Relaxed structures from a DFT study of C on Sb's site in InSb (F-43m)

They can include metastable forms and reference structures, such as a clean host or a free molecule. Learned potentials proposed many of the starting structures, and made any amorphous part.

A periodic cell (CIn27Sb26, charge -1), relaxed in r2SCAN+rVV10:
54
Lattice="9.7811 0 -9.7811 0 9.7811 -9.7811 9.7811 9.7811 0" pbc="T T T"
In 16.31 16.32 -19.544
In 12.746 12.73 -19.263
In 10.099 10.086 -19.247
Sb 14.599 14.599 -17.996
Sb 18.017 18.018 -17.957
C 11.413 11.432 -17.93
In 12.731 10.087 -16.616
In 10.076 12.728 -16.602
In 9.77 6.544 -16.286
In 6.546 9.771 -16.289
In 16.261 13.052 -16.298
In 13.046 16.253 -16.301
Sb 11.442 8.233 -14.754
Sb 14.591 11.366 -14.756
Sb 11.348 14.6 -14.751
Sb 8.223 11.449 -14.747
Sb 17.932 14.658 -14.673
Sb 14.664 17.923 -14.681
In 9.771 9.771 -13.07
In 13.048 13.056 -13.087
In 9.78 3.275 -12.998
In 13.031 6.537 -13.044
In 3.275 9.77 -13.013
In 16.308 9.816 -13.039
In 6.522 13.035 -13.041
In 9.8 16.316 -13.039
In 16.303 16.296 -13.043
Sb 8.157 8.144 -11.408
Sb 14.673 8.169 -11.41
Sb 11.412 11.417 -11.435
Sb 8.157 14.678 -11.407
Sb 14.671 14.659 -11.413
Sb 11.475 4.82 -11.336
Sb 18.017 11.372 -11.326
Sb 4.818 11.451 -11.338
Sb 11.386 18.013 -11.331
In 6.563 3.274 -9.784
In 3.278 6.545 -9.794
In 9.781 6.477 -9.786
In 6.498 9.773 -9.794
In 13.032 9.794 -9.772
In 9.791 13.034 -9.773
Sb 11.413 8.133 -8.152
Sb 8.132 11.415 -8.15
Sb 14.692 11.416 -8.153
Sb 11.412 14.694 -8.152
Sb 8.227 4.82 -8.093
Sb 4.81 8.237 -8.125
In 6.519 6.537 -6.537
In 9.794 9.793 -6.529
In 13.033 13.034 -6.529
Sb 4.885 4.896 -4.897
Sb 8.153 8.167 -4.893
Sb 11.411 11.415 -4.868

A periodic cell (CIn27Sb26, charge +1), relaxed in r2SCAN+rVV10:
54
Lattice="9.7811 0 -9.7811 0 9.7811 -9.7811 9.7811 9.7811 0" pbc="T T T"
Sb 17.971 17.926 -17.926
Sb 13.904 13.88 -17.679
C 12.257 12.252 -17.528
In 13.004 10.356 -16.515
In 10.379 13.002 -16.495
In 16.207 12.986 -16.236
In 12.984 16.193 -16.243
Sb 11.495 8.395 -14.852
Sb 8.361 11.535 -14.858
Sb 17.858 14.738 -14.767
Sb 14.732 17.876 -14.802
Sb 14.679 11.428 -14.465
Sb 11.406 14.697 -14.452
In 9.793 9.828 -13.117
In 6.533 6.567 -13.03
In 16.268 9.689 -12.974
In 13.085 13.091 -12.843
Sb 11.36 4.866 -11.511
Sb 8.203 8.188 -11.453
Sb 4.863 11.316 -11.545
Sb 17.876 11.524 -11.486
Sb 11.519 17.853 -11.461
Sb 14.514 8.108 -11.402
Sb 11.387 11.396 -11.365
Sb 8.066 14.496 -11.367
Sb 14.755 14.753 -11.303
In 9.753 6.478 -9.822
In 6.515 9.767 -9.836
In 6.594 3.335 -9.675
In 3.343 6.57 -9.651
In 12.985 9.783 -9.694
In 9.788 12.992 -9.681
Sb 14.704 11.408 -8.172
Sb 11.393 8.064 -8.135
Sb 4.86 8.336 -8.07
Sb 8.078 11.391 -8.122
Sb 11.432 14.675 -8.143
Sb 8.328 4.833 -8.033
In 6.542 6.544 -6.566
In 9.747 9.73 -6.557
In 6.597 0.078 -6.52
In 0.098 6.552 -6.49
In 13.048 13.002 -6.545
Sb 4.879 4.911 -4.968
Sb 11.375 11.378 -4.958
Sb 8.133 8.137 -4.857
In 6.505 3.202 -3.427
In 3.18 6.546 -3.417
In 13.056 9.706 -3.439
In 9.737 13.08 -3.418
In 9.643 6.498 -3.147
In 9.566 9.568 -0.382
In 2.802 2.771 -0.236
In 6.643 6.676 -0.212

A periodic cell (CIn27Sb26, atomic moments summing to 0.5 μB), relaxed in r2SCAN+rVV10:
54
Lattice="9.7811 0 -9.7811 0 9.7811 -9.7811 9.7811 9.7811 0" pbc="T T T"
Sb 18.313 18.293 -17.958
Sb 13.729 13.744 -17.742
C 12.184 12.233 -17.325
In 12.95 10.278 -16.429
In 10.266 12.98 -16.379
In 16.142 12.974 -16.339
In 12.961 16.174 -16.344
Sb 17.847 14.721 -14.875
Sb 14.762 17.851 -14.918
Sb 11.499 8.325 -14.749
Sb 8.294 11.548 -14.713
Sb 14.706 11.397 -14.486
Sb 11.424 14.725 -14.47
In 9.765 9.783 -13.062
In 16.304 16.307 -13.116
In 13.085 13.066 -12.894
Sb 8.155 8.118 -11.45
Sb 4.758 11.316 -11.46
Sb 17.892 11.448 -11.521
Sb 11.468 17.881 -11.547
Sb 11.372 4.729 -11.431
Sb 11.392 11.396 -11.376
Sb 14.747 14.739 -11.351
Sb 14.588 8.077 -11.346
Sb 8.064 14.578 -11.31
In 6.618 3.305 -9.764
In 9.751 6.418 -9.836
In 3.306 6.606 -9.768
In 6.485 9.747 -9.849
In 13.02 9.794 -9.712
In 9.809 13.014 -9.691
Sb 11.369 8.085 -8.191
Sb 8.082 11.383 -8.166
Sb 14.716 11.441 -8.182
Sb 11.454 14.714 -8.165
Sb 4.808 8.312 -8.09
Sb 8.285 4.806 -8.041
In 6.494 6.525 -6.587
In 9.755 9.749 -6.566
In 6.65 0.119 -6.549
In 0.085 6.602 -6.536
In 13.02 12.999 -6.549
Sb 4.857 4.894 -4.945
Sb 8.122 8.116 -4.909
Sb 11.38 11.371 -4.933
In 13.118 9.654 -3.472
In 9.68 13.096 -3.43
In 6.424 3.235 -3.285
In 3.194 6.469 -3.294
In 9.637 6.495 -3.179
In 6.495 9.657 -3.212
In 0.343 0.314 -0.26
In 6.972 6.992 -0.18
In 2.41 2.359 -0.131

A periodic cell (CIn64Sb63, charge -1), relaxed in r2SCAN+rVV10:
128
Lattice="-13.0415 0 13.0415 0 13.0415 13.0415 -13.0415 13.0415 0" pbc="T T T"
In -13.051 9.818 3.272
In -16.262 13.027 3.273
Sb -11.375 11.51 4.788
Sb -14.572 14.703 4.792
Sb -4.886 4.885 4.887
Sb -8.157 8.158 4.883
In -13.04 6.521 6.529
In -6.524 6.523 6.517
In -9.799 9.83 6.472
In -19.558 13.039 6.526
In -13.053 13.027 6.481
In -16.255 16.283 6.474
Sb -14.667 11.409 8.146
Sb -8.155 11.416 8.145
Sb -11.413 14.667 8.118
Sb -14.668 17.926 8.147
Sb -8.154 4.885 8.155
Sb -11.388 8.148 8.151
Sb -4.89 8.152 8.151
Sb -17.932 14.686 8.152
In -13.044 3.263 9.825
In -9.795 6.472 9.83
In -13.04 9.769 9.778
In -6.519 9.787 9.784
In -22.81 13.026 9.824
In -16.306 13.039 9.777
In -9.792 13.05 9.77
In -19.609 16.284 9.829
In -13.03 16.289 9.77
In -16.298 19.564 9.785
Sb -14.665 8.135 11.418
Sb -8.153 8.147 11.415
Sb -17.936 11.409 11.415
Sb -11.409 11.407 11.409
Sb -4.881 11.417 11.419
Sb -14.672 14.671 11.409
Sb -8.149 14.666 11.41
Sb -17.936 17.927 11.415
Sb -11.413 17.931 11.409
Sb -14.664 21.199 11.419
Sb -11.372 4.786 11.513
Sb -21.29 14.705 11.512
In -16.259 3.263 13.039
In -19.554 6.522 13.043
In -13.046 6.474 13.036
In -22.812 9.818 13.032
In -16.305 9.769 13.044
In -19.602 13.027 13.03
In -13.044 13.036 13.039
In -9.778 16.301 13.039
In -9.792 9.769 13.052
In -6.51 13.051 13.054
In -16.312 16.289 13.052
In -19.61 19.512 13.057
In -13.03 19.57 13.053
In -16.251 22.871 13.062
In -25.759 13.361 13.365
In -23.144 15.976 13.364
Sb -21.292 17.827 14.635
Sb -14.569 24.551 14.638
Sb -14.57 4.786 14.709
Sb -17.933 8.148 14.694
Sb -11.41 8.117 14.672
Sb -14.673 11.406 14.673
Sb -8.148 11.406 14.67
Sb -21.293 11.51 14.707
C -24.453 14.674 14.672
Sb -17.962 14.666 14.668
Sb -11.411 14.669 14.672
Sb -4.859 14.666 14.676
Sb -14.672 17.931 14.67
Sb -8.149 17.931 14.673
Sb -17.931 21.189 14.651
Sb -11.411 21.222 14.672
In -23.145 13.361 15.979
In -25.761 15.975 15.98
In -16.253 6.472 16.288
In -19.611 9.831 16.284
In -13.03 9.769 16.292
In -16.311 13.05 16.291
In -9.778 13.036 16.305
In -19.604 16.304 16.306
In -13.044 16.301 16.306
In -6.511 16.29 16.292
In -22.816 19.514 16.308
In -16.31 19.562 16.302
In -9.792 19.57 16.291
In -19.559 22.81 16.301
Sb -21.296 14.634 17.828
Sb -24.49 17.827 17.831
Sb -14.668 8.147 17.93
Sb -17.939 11.417 17.927
Sb -11.412 11.406 17.935
Sb -14.672 14.666 17.934
Sb -8.149 14.671 17.934
Sb -17.939 17.918 17.926
Sb -11.409 17.931 17.934
Sb -21.199 21.177 17.925
Sb -14.668 21.192 17.928
Sb -17.928 24.45 17.929
In -19.612 13.06 19.512
In -22.818 16.306 19.519
In -26.068 19.512 19.514
In -16.3 9.788 19.563
In -13.028 13.051 19.574
In -16.306 16.296 19.569
In -9.792 16.289 19.574
In -19.564 19.553 19.56
In -22.824 22.81 19.566
In -16.303 22.816 19.563
Sb -14.664 11.417 21.201
Sb -17.931 14.646 21.194
Sb -11.406 14.666 21.226
Sb -21.198 17.919 21.185
Sb -14.663 17.919 21.201
Sb -24.474 21.188 21.193
Sb -17.932 21.182 21.192
Sb -21.196 24.451 21.197
In -19.556 16.296 22.818
In -22.823 19.562 22.815
In -16.3 19.553 22.825
In -19.562 22.816 22.822
In -16.25 13.06 22.875
In -26.063 22.87 22.872
Sb -17.923 17.919 24.461
Sb -21.196 21.192 24.457
Sb -14.566 14.635 24.558
Sb -24.488 24.55 24.555

A periodic cell (CIn27Sb26, charge -1), relaxed in HSE06:
54
Lattice="9.7811 0 -9.7811 0 9.7811 -9.7811 9.7811 9.7811 0" pbc="T T T"
In 16.308 16.318 -19.545
In 12.741 12.728 -19.258
In 10.098 10.09 -19.246
Sb 14.598 14.6 -17.985
Sb 18.012 18.013 -17.95
C 11.414 11.427 -17.931
In 12.73 10.089 -16.616
In 10.084 12.726 -16.608
In 9.77 6.54 -16.286
In 6.543 9.772 -16.288
In 16.267 13.053 -16.3
In 13.045 16.26 -16.301
Sb 11.434 8.229 -14.751
Sb 14.594 11.377 -14.753
Sb 11.359 14.6 -14.75
Sb 8.222 11.443 -14.747
Sb 17.931 14.659 -14.672
Sb 14.666 17.921 -14.679
In 9.769 9.772 -13.067
In 13.045 13.055 -13.081
In 9.781 3.275 -13.004
In 13.031 6.537 -13.042
In 3.277 9.771 -13.017
In 16.306 9.818 -13.04
In 6.523 13.038 -13.041
In 9.8 16.317 -13.039
In 16.303 16.298 -13.043
Sb 8.156 8.142 -11.409
Sb 14.673 8.169 -11.409
Sb 11.41 11.414 -11.432
Sb 8.159 14.678 -11.406
Sb 14.672 14.66 -11.415
Sb 11.463 4.821 -11.336
Sb 4.82 11.443 -11.338
Sb 18.014 11.382 -11.33
Sb 11.393 18.011 -11.333
In 6.556 3.274 -9.783
In 3.277 6.54 -9.795
In 9.78 6.483 -9.785
In 6.501 9.773 -9.795
In 13.032 9.796 -9.772
In 9.792 13.036 -9.774
Sb 11.413 8.137 -8.152
Sb 8.136 11.414 -8.153
Sb 14.689 11.414 -8.15
Sb 11.412 14.69 -8.152
Sb 8.227 4.819 -8.104
Sb 4.813 8.232 -8.132
In 6.521 6.537 -6.536
In 9.794 9.795 -6.53
In 13.034 13.035 -6.528
Sb 4.885 4.896 -4.898
Sb 8.155 8.168 -4.892
Sb 11.414 11.413 -4.871

A periodic cell (CIn27Sb26, net moment 1 μB), relaxed in HSE06:
54
Lattice="9.7811 0 -9.7811 0 9.7811 -9.7811 9.7811 9.7811 0" pbc="T T T"
In 12.738 12.727 -19.256
In 10.099 10.092 -19.246
Sb 14.595 14.592 -17.987
Sb 18.01 18.006 -17.952
C 11.414 11.421 -17.931
In 12.729 10.09 -16.618
In 10.087 12.726 -16.61
In 9.77 6.547 -16.287
In 6.544 9.782 -16.285
In 16.263 13.06 -16.3
In 13.042 16.266 -16.304
Sb 14.593 11.364 -14.755
Sb 11.358 14.593 -14.753
Sb 11.436 8.222 -14.749
Sb 8.221 11.445 -14.744
Sb 17.931 14.651 -14.672
Sb 14.665 17.913 -14.68
In 9.766 9.78 -13.069
In 13.046 13.061 -13.087
In 9.78 3.282 -13.001
In 6.522 6.524 -13.043
In 13.028 6.541 -13.039
In 3.281 9.781 -13.015
In 16.306 9.823 -13.039
Sb 8.157 8.134 -11.408
Sb 14.672 8.164 -11.409
Sb 11.409 11.408 -11.434
Sb 8.157 14.677 -11.408
Sb 14.672 14.651 -11.416
Sb 11.464 4.813 -11.333
Sb 4.823 11.445 -11.34
Sb 18.015 11.372 -11.328
Sb 11.392 18.004 -11.335
In 6.559 3.282 -9.784
In 3.278 6.547 -9.794
In 9.781 6.487 -9.783
In 16.305 6.543 -9.763
In 6.499 9.781 -9.797
In 13.032 9.804 -9.774
In 9.789 13.046 -9.777
Sb 11.411 8.133 -8.153
Sb 8.135 11.408 -8.155
Sb 11.413 14.682 -8.152
Sb 8.23 4.811 -8.101
Sb 4.815 8.224 -8.129
Sb 14.689 11.408 -8.149
In 3.257 3.265 -6.524
In 6.525 6.541 -6.537
In 9.793 9.803 -6.529
Sb 4.888 4.896 -4.894
Sb 8.155 8.163 -4.892
Sb 11.416 11.408 -4.87
In 6.523 3.263 -3.259
In 9.803 6.541 -3.26

A periodic cell (CIn27Sb26, charge +1), relaxed in HSE06:
54
Lattice="9.7811 0 -9.7811 0 9.7811 -9.7811 9.7811 9.7811 0" pbc="T T T"
Sb 17.961 17.926 -17.918
Sb 13.896 13.876 -17.636
C 12.251 12.247 -17.52
In 13.011 10.358 -16.513
In 10.378 13.009 -16.499
In 16.212 12.973 -16.227
In 12.97 16.196 -16.237
Sb 8.359 11.517 -14.851
Sb 11.486 8.387 -14.847
Sb 17.864 14.731 -14.77
Sb 14.728 17.871 -14.797
Sb 14.675 11.424 -14.469
Sb 11.405 14.689 -14.46
In 9.794 9.826 -13.103
In 6.534 6.558 -13.035
In 16.27 9.699 -12.978
In 13.085 13.093 -12.853
In 9.659 16.276 -12.941
Sb 11.356 4.858 -11.512
Sb 8.195 8.182 -11.455
Sb 4.855 11.316 -11.541
Sb 17.882 11.515 -11.476
Sb 11.508 17.865 -11.458
Sb 14.52 8.115 -11.407
Sb 11.393 11.403 -11.364
Sb 8.081 14.507 -11.377
Sb 14.751 14.749 -11.305
In 9.763 6.489 -9.827
In 6.519 9.772 -9.838
In 6.587 3.33 -9.677
In 3.335 6.57 -9.661
In 12.983 9.783 -9.7
In 9.789 12.992 -9.685
Sb 14.699 11.405 -8.172
Sb 8.323 4.843 -8.056
Sb 11.393 8.074 -8.133
Sb 4.862 8.327 -8.085
Sb 8.084 11.392 -8.123
Sb 11.429 14.677 -8.145
In 6.544 6.546 -6.558
In 9.747 9.734 -6.552
In 13.045 13.004 -6.55
In 6.585 0.076 -6.516
In 0.093 6.552 -6.492
Sb 4.878 4.905 -4.968
Sb 11.379 11.379 -4.958
Sb 8.135 8.138 -4.849
In 6.507 3.206 -3.421
In 3.186 6.543 -3.413
In 13.055 9.705 -3.437
In 9.734 13.075 -3.418
In 9.546 9.55 -0.382
In 6.676 6.703 -0.251
In 2.825 2.797 -0.209

A periodic cell (CIn27Sb26, net moment 1 μB), relaxed in HSE06:
54
Lattice="9.7811 0 -9.7811 0 9.7811 -9.7811 9.7811 9.7811 0" pbc="T T T"
Sb 18.299 18.277 -17.962
Sb 13.731 13.744 -17.711
C 12.188 12.228 -17.302
In 12.965 10.275 -16.422
In 10.268 12.988 -16.382
In 16.15 12.962 -16.327
Sb 17.849 14.721 -14.873
Sb 14.759 17.851 -14.91
Sb 11.494 8.319 -14.743
Sb 8.296 11.534 -14.715
Sb 14.698 11.401 -14.486
Sb 11.422 14.716 -14.474
In 9.772 9.787 -13.054
In 16.305 16.308 -13.116
In 13.087 13.072 -12.895
Sb 8.154 8.122 -11.454
Sb 4.753 11.314 -11.466
Sb 17.89 11.448 -11.522
Sb 11.46 17.883 -11.542
Sb 11.36 4.728 -11.441
Sb 14.591 8.089 -11.355
Sb 11.399 11.402 -11.371
Sb 14.748 14.738 -11.353
Sb 8.077 14.583 -11.321
In 6.485 9.754 -9.855
In 6.61 3.299 -9.766
In 9.758 6.43 -9.844
In 3.3 6.601 -9.774
In 13.019 9.791 -9.712
In 9.805 13.015 -9.693
Sb 11.367 8.087 -8.186
Sb 8.084 11.38 -8.167
Sb 14.712 11.436 -8.179
Sb 11.448 14.713 -8.167
Sb 8.283 4.813 -8.062
Sb 4.814 8.304 -8.105
In 12.95 6.396 -6.553
In 6.499 6.527 -6.578
In 9.752 9.75 -6.559
In 13.022 13.007 -6.551
In 6.645 0.115 -6.549
In 0.085 6.601 -6.534
Sb 4.862 4.891 -4.94
Sb 8.121 8.117 -4.898
Sb 11.384 11.374 -4.942
In 13.108 9.653 -3.472
In 9.677 13.09 -3.434
In 6.43 3.235 -3.282
In 3.199 6.466 -3.29
In 9.652 6.491 -3.191
In 6.492 9.671 -3.218
In 0.328 0.308 -0.267
In 6.979 6.996 -0.212
In 2.418 2.37 -0.108

A periodic cell (CIn27Sb26, charge -1), relaxed in DD-RSH-CAM:
54
Lattice="9.7811 0 -9.7811 0 9.7811 -9.7811 9.7811 9.7811 0" pbc="T T T"
In 16.31 16.32 -19.544
In 12.746 12.73 -19.263
In 10.099 10.086 -19.247
Sb 14.599 14.599 -17.996
Sb 18.017 18.018 -17.957
C 11.413 11.432 -17.93
In 12.731 10.087 -16.616
In 10.076 12.728 -16.602
In 9.77 6.544 -16.286
In 6.546 9.771 -16.289
In 16.261 13.052 -16.298
In 13.046 16.253 -16.301
Sb 11.442 8.233 -14.754
Sb 14.591 11.366 -14.756
Sb 11.348 14.6 -14.751
Sb 8.223 11.449 -14.747
Sb 17.932 14.658 -14.673
Sb 14.664 17.923 -14.681
In 9.771 9.771 -13.07
In 13.048 13.056 -13.087
In 9.78 3.275 -12.998
In 13.031 6.537 -13.044
In 3.275 9.77 -13.013
In 16.308 9.816 -13.039
In 6.522 13.035 -13.041
In 9.8 16.316 -13.039
In 16.303 16.296 -13.043
Sb 8.157 8.144 -11.408
Sb 14.673 8.169 -11.41
Sb 11.412 11.417 -11.435
Sb 8.157 14.678 -11.407
Sb 14.671 14.659 -11.413
Sb 11.475 4.82 -11.336
Sb 18.017 11.372 -11.326
Sb 4.818 11.451 -11.338
Sb 11.386 18.013 -11.331
In 6.563 3.274 -9.784
In 3.278 6.545 -9.794
In 9.781 6.477 -9.786
In 6.498 9.773 -9.794
In 13.032 9.794 -9.772
In 9.791 13.034 -9.773
Sb 11.413 8.133 -8.152
Sb 8.132 11.415 -8.15
Sb 14.692 11.416 -8.153
Sb 11.412 14.694 -8.152
Sb 8.227 4.82 -8.093
Sb 4.81 8.237 -8.125
In 6.519 6.537 -6.537
In 9.794 9.793 -6.529
In 13.033 13.034 -6.529
Sb 4.885 4.896 -4.897
Sb 8.153 8.167 -4.893
Sb 11.411 11.415 -4.868

A periodic cell (CIn27Sb26, net moment 1 μB), relaxed in DD-RSH-CAM:
54
Lattice="9.7811 0 -9.7811 0 9.7811 -9.7811 9.7811 9.7811 0" pbc="T T T"
In 12.743 12.729 -19.261
In 10.1 10.088 -19.245
Sb 14.595 14.593 -17.998
Sb 18.014 18.012 -17.957
C 11.415 11.426 -17.93
In 12.73 10.085 -16.617
In 10.08 12.728 -16.606
In 9.768 6.549 -16.287
In 6.546 9.779 -16.285
In 16.258 13.061 -16.299
In 13.043 16.259 -16.304
Sb 11.439 8.226 -14.752
Sb 14.59 11.357 -14.759
Sb 11.347 14.592 -14.754
Sb 8.222 11.449 -14.746
Sb 17.932 14.65 -14.673
Sb 14.664 17.913 -14.681
In 9.766 9.779 -13.07
In 13.048 13.061 -13.092
In 9.779 3.281 -12.996
In 6.522 6.523 -13.044
In 13.028 6.543 -13.041
In 3.28 9.778 -13.014
In 16.307 9.826 -13.038
In 6.524 13.039 -13.04
In 9.803 16.323 -13.04
Sb 8.157 8.134 -11.407
Sb 14.673 8.166 -11.409
Sb 11.411 11.411 -11.438
Sb 8.157 14.676 -11.407
Sb 14.672 14.651 -11.415
Sb 11.474 4.813 -11.333
Sb 4.821 11.449 -11.339
Sb 18.019 11.363 -11.324
Sb 11.386 18.008 -11.332
In 6.564 3.281 -9.786
In 3.278 6.55 -9.796
In 9.782 6.481 -9.783
In 16.308 6.545 -9.762
In 6.498 9.78 -9.796
In 13.032 9.804 -9.773
In 9.79 13.042 -9.775
Sb 11.412 8.131 -8.152
Sb 8.131 11.409 -8.152
Sb 14.693 11.409 -8.151
Sb 11.413 14.686 -8.152
Sb 8.229 4.812 -8.092
Sb 4.813 8.228 -8.125
In 6.523 6.542 -6.536
In 9.794 9.802 -6.529
In 13.036 13.043 -6.526
Sb 4.887 4.893 -4.895
Sb 8.155 8.165 -4.891
Sb 11.414 11.409 -4.867

A periodic cell (CIn27Sb26, charge +1), relaxed in DD-RSH-CAM:
54
Lattice="9.7811 0 -9.7811 0 9.7811 -9.7811 9.7811 9.7811 0" pbc="T T T"
Sb 17.963 17.925 -17.921
Sb 13.896 13.874 -17.66
C 12.251 12.246 -17.53
In 13.006 10.359 -16.519
In 10.381 13.002 -16.503
In 16.209 12.983 -16.235
In 12.979 16.192 -16.245
Sb 11.492 8.394 -14.852
Sb 8.364 11.526 -14.858
Sb 17.862 14.736 -14.773
Sb 14.732 17.871 -14.803
Sb 14.676 11.423 -14.47
Sb 11.402 14.692 -14.46
In 9.792 9.827 -13.109
In 6.534 6.561 -13.034
In 16.27 9.694 -12.971
In 13.085 13.094 -12.851
In 9.652 16.276 -12.933
Sb 11.361 4.862 -11.512
Sb 8.198 8.183 -11.454
Sb 4.86 11.318 -11.543
Sb 17.885 11.519 -11.474
Sb 11.511 17.867 -11.455
Sb 14.517 8.106 -11.4
Sb 11.39 11.401 -11.366
Sb 8.07 14.501 -11.369
Sb 14.753 14.751 -11.301
In 9.76 6.485 -9.825
In 6.517 9.771 -9.838
In 6.591 3.332 -9.672
In 3.337 6.572 -9.656
In 12.982 9.783 -9.7
In 9.789 12.992 -9.684
Sb 14.701 11.404 -8.173
Sb 11.394 8.069 -8.134
Sb 4.86 8.332 -8.076
Sb 8.081 11.393 -8.123
Sb 11.43 14.678 -8.144
Sb 8.328 4.838 -8.044
In 6.544 6.545 -6.563
In 9.747 9.733 -6.556
In 6.591 0.078 -6.516
In 0.096 6.556 -6.49
In 13.046 13.002 -6.549
Sb 4.878 4.908 -4.969
Sb 11.378 11.378 -4.957
Sb 8.135 8.137 -4.851
In 6.508 3.204 -3.426
In 3.182 6.545 -3.417
In 13.058 9.704 -3.438
In 9.735 13.08 -3.419
In 9.567 9.572 -0.362
In 2.809 2.78 -0.223
In 6.649 6.677 -0.218

A periodic cell (CIn27Sb26, net moment 1 μB), relaxed in DD-RSH-CAM:
54
Lattice="9.7811 0 -9.7811 0 9.7811 -9.7811 9.7811 9.7811 0" pbc="T T T"
Sb 18.302 18.279 -17.956
Sb 13.734 13.748 -17.731
C 12.192 12.235 -17.309
In 12.957 10.278 -16.43
In 10.27 12.982 -16.385
In 16.146 12.97 -16.336
Sb 17.846 14.723 -14.879
Sb 14.763 17.848 -14.919
Sb 11.501 8.324 -14.747
Sb 8.299 11.543 -14.716
Sb 14.7 11.398 -14.489
Sb 11.421 14.719 -14.476
In 9.77 9.786 -13.058
In 16.305 16.309 -13.116
In 13.088 13.072 -12.895
Sb 8.155 8.121 -11.452
Sb 4.757 11.321 -11.466
Sb 17.891 11.445 -11.521
Sb 11.457 17.883 -11.542
Sb 11.37 4.729 -11.438
Sb 11.397 11.399 -11.373
Sb 14.586 8.077 -11.347
Sb 8.065 14.576 -11.31
Sb 14.75 14.739 -11.349
In 6.483 9.753 -9.856
In 6.615 3.3 -9.763
In 9.756 6.424 -9.844
In 3.302 6.606 -9.772
In 13.019 9.791 -9.712
In 9.807 13.014 -9.691
Sb 11.367 8.085 -8.189
Sb 8.081 11.381 -8.168
Sb 14.713 11.437 -8.18
Sb 11.45 14.714 -8.166
Sb 8.287 4.809 -8.052
Sb 4.81 8.309 -8.098
In 12.957 6.394 -6.563
In 6.497 6.526 -6.584
In 9.754 9.751 -6.561
In 6.648 0.119 -6.547
In 0.088 6.602 -6.531
In 13.021 13.005 -6.549
Sb 4.861 4.893 -4.943
Sb 8.121 8.116 -4.903
Sb 11.383 11.374 -4.935
In 13.115 9.651 -3.473
In 9.676 13.097 -3.433
In 6.428 3.236 -3.285
In 3.196 6.467 -3.294
In 9.642 6.487 -3.185
In 6.489 9.662 -3.214
In 0.329 0.309 -0.254
In 6.965 6.983 -0.184
In 2.421 2.37 -0.116
